Relaxed structures: Ba2AuSb

In Ba2AuSb, a fraction x of the Sb atoms was replaced by As. Every composition used one cell of 12 atoms with 3 of these sites, and the atoms and the lattice relaxed.

Ba2AuSb (Fm-3m), relaxed in HSE06 (our DFT code):
{"group": "Fm-3m", "cell": {"a": 8.276}, "sites": [["Au", "4a", 0, 0, 0], ["Ba", "8c", 0.25, 0.25, 0.25], ["Sb", "4b", 0, 0, 0.5]]}

Ba2AuSb (started in Fm-3m), relaxed in PBEsol (our DFT code):
{"group": "Immm", "cell": {"a": 5.731, "b": 5.733, "c": 8.105}, "sites": [["Au", "2a", 0, 0, 0], ["Ba", "4j", 0, 0.5, 0.2501], ["Sb", "2c", 0, 0, 0.5]]}

Ba2AuSb (started in Fm-3m), relaxed in r2SCAN+D4 (our DFT code):
{"group": "Immm", "cell": {"a": 5.82, "b": 5.821, "c": 8.23}, "sites": [["Au", "2a", 0, 0, 0], ["Ba", "4j", 0, 0.5, 0.2501], ["Sb", "2c", 0, 0, 0.5]]}

Ba2AuSb (started in Fm-3m), relaxed in PBE0-1/3 (our DFT code):
{"group": "Immm", "cell": {"a": 5.849, "b": 5.849, "c": 8.271}, "sites": [["Au", "2a", 0, 0, 0], ["Ba", "4j", 0, 0.5, 0.25], ["Sb", "2c", 0, 0, 0.5]]}

Ba2AuSb (started in Fm-3m), relaxed in optB88-vdW (CP2K):
{"group": "Immm", "cell": {"a": 5.889, "b": 5.891, "c": 8.329}, "sites": [["Au", "2a", 0, 0, 0], ["Ba", "4j", 0, 0.5, 0.2501], ["Sb", "2c", 0, 0, 0.5]]}

Ba6Au3Sb2As (Immm), relaxed in PBEsol (our DFT code):
{"group": "Immm", "cell": {"a": 5.655, "b": 8.021, "c": 16.985}, "sites": [["As", "2d", 0, 0.5, 0], ["Au", "2a", 0, 0, 0], ["Au", "4i", 0, 0, 0.3264], ["Ba", "4h", 0, 0.2377, 0.5], ["Ba", "8l", 0, 0.2571, 0.1616], ["Sb", "4j", 0, 0.5, 0.3338]]}

Ba6Au3Sb2As (Immm), relaxed in r2SCAN (our DFT code):
{"group": "Immm", "cell": {"a": 5.771, "b": 8.175, "c": 17.317}, "sites": [["As", "2d", 0, 0.5, 0], ["Au", "2a", 0, 0, 0], ["Au", "4i", 0, 0, 0.3293], ["Ba", "4h", 0, 0.2387, 0.5], ["Ba", "8l", 0, 0.2563, 0.1618], ["Sb", "4j", 0, 0.5, 0.3336]]}

Ba6Au3Sb2As (Immm), relaxed in r2SCAN+D4 (our DFT code):
{"group": "Immm", "cell": {"a": 5.745, "b": 8.14, "c": 17.241}, "sites": [["As", "2d", 0, 0.5, 0], ["Au", "2a", 0, 0, 0], ["Au", "4i", 0, 0, 0.3289], ["Ba", "4h", 0, 0.2384, 0.5], ["Ba", "8l", 0, 0.2564, 0.1617], ["Sb", "4j", 0, 0.5, 0.3336]]}

Ba6Au3Sb2As (Immm), relaxed in PBE0-1/3 (our DFT code):
{"group": "Immm", "cell": {"a": 5.774, "b": 8.181, "c": 17.325}, "sites": [["As", "2d", 0, 0.5, 0], ["Au", "2a", 0, 0, 0], ["Au", "4i", 0, 0, 0.3284], ["Ba", "4h", 0, 0.2389, 0.5], ["Ba", "8l", 0, 0.2562, 0.1619], ["Sb", "4j", 0, 0.5, 0.3335]]}

Ba6Au3Sb2As (Immm), relaxed in optB88-vdW (CP2K):
{"group": "Immm", "cell": {"a": 5.821, "b": 8.243, "c": 17.461}, "sites": [["As", "2d", 0, 0.5, 0], ["Au", "2a", 0, 0, 0], ["Au", "4i", 0, 0, 0.3294], ["Ba", "4h", 0, 0.2396, 0.5], ["Ba", "8l", 0, 0.2557, 0.1622], ["Sb", "4j", 0, 0.5, 0.3337]]}

Ba6Au3SbAs2 (Immm), relaxed in PBEsol (our DFT code):
{"group": "Immm", "cell": {"a": 5.593, "b": 7.931, "c": 16.795}, "sites": [["As", "4j", 0, 0.5, 0.3327], ["Au", "2a", 0, 0, 0], ["Au", "4i", 0, 0, 0.3407], ["Ba", "4h", 0, 0.2632, 0.5], ["Ba", "8l", 0, 0.2441, 0.1716], ["Sb", "2d", 0, 0.5, 0]]}

Ba6Au3SbAs2 (Immm), relaxed in r2SCAN (our DFT code):
{"group": "Immm", "cell": {"a": 5.705, "b": 8.08, "c": 17.111}, "sites": [["As", "4j", 0, 0.5, 0.3329], ["Au", "2a", 0, 0, 0], ["Au", "4i", 0, 0, 0.3386], ["Ba", "4h", 0, 0.262, 0.5], ["Ba", "8l", 0, 0.2445, 0.1713], ["Sb", "2d", 0, 0.5, 0]]}

Ba6Au3SbAs2 (Immm), relaxed in r2SCAN+D4 (our DFT code):
{"group": "Immm", "cell": {"a": 5.679, "b": 8.045, "c": 17.039}, "sites": [["As", "4j", 0, 0.5, 0.3328], ["Au", "2a", 0, 0, 0], ["Au", "4i", 0, 0, 0.3388], ["Ba", "4h", 0, 0.2622, 0.5], ["Ba", "8l", 0, 0.2444, 0.1714], ["Sb", "2d", 0, 0.5, 0]]}

Ba6Au3SbAs2 (Immm), relaxed in PBE0-1/3 (our DFT code):
{"group": "Immm", "cell": {"a": 5.708, "b": 8.086, "c": 17.121}, "sites": [["As", "4j", 0, 0.5, 0.3329], ["Au", "2a", 0, 0, 0], ["Au", "4i", 0, 0, 0.3391], ["Ba", "4h", 0, 0.2618, 0.5], ["Ba", "8l", 0, 0.2447, 0.1713], ["Sb", "2d", 0, 0.5, 0]]}

Ba6Au3SbAs2 (Immm), relaxed in optB88-vdW (CP2K):
{"group": "Immm", "cell": {"a": 5.759, "b": 8.153, "c": 17.269}, "sites": [["As", "4j", 0, 0.5, 0.3328], ["Au", "2a", 0, 0, 0], ["Au", "4i", 0, 0, 0.338], ["Ba", "4h", 0, 0.2607, 0.5], ["Ba", "8l", 0, 0.245, 0.1708], ["Sb", "2d", 0, 0.5, 0]]}

Ba2AuAs (Fm-3m), relaxed in HSE06 (our DFT code):
{"group": "Fm-3m", "cell": {"a": 7.994}, "sites": [["As", "4b", 0, 0, 0.5], ["Au", "4a", 0, 0, 0], ["Ba", "8c", 0.25, 0.25, 0.25]]}

Ba2AuAs (started in Fm-3m), relaxed in PBEsol (our DFT code):
{"group": "Immm", "cell": {"a": 5.542, "b": 5.544, "c": 7.836}, "sites": [["As", "2c", 0, 0, 0.5], ["Au", "2a", 0, 0, 0], ["Ba", "4j", 0, 0.5, 0.25]]}

Ba2AuAs (started in Fm-3m), relaxed in r2SCAN+D4 (our DFT code):
{"group": "Immm", "cell": {"a": 5.62, "b": 5.622, "c": 7.948}, "sites": [["As", "2c", 0, 0, 0.5], ["Au", "2a", 0, 0, 0], ["Ba", "4j", 0, 0.5, 0.25]]}

Ba2AuAs (Fm-3m), relaxed in PBE0-1/3 (our DFT code):
{"group": "Fm-3m", "cell": {"a": 7.988}, "sites": [["As", "4b", 0, 0, 0.5], ["Au", "4a", 0, 0, 0], ["Ba", "8c", 0.25, 0.25, 0.25]]}

Ba2AuAs (started in Fm-3m), relaxed in optB88-vdW (CP2K):
{"group": "I4/mmm", "cell": {"a": 5.701, "c": 8.06}, "sites": [["As", "2b", 0, 0, 0.5], ["Au", "2a", 0, 0, 0], ["Ba", "4d", 0, 0.5, 0.25]]}
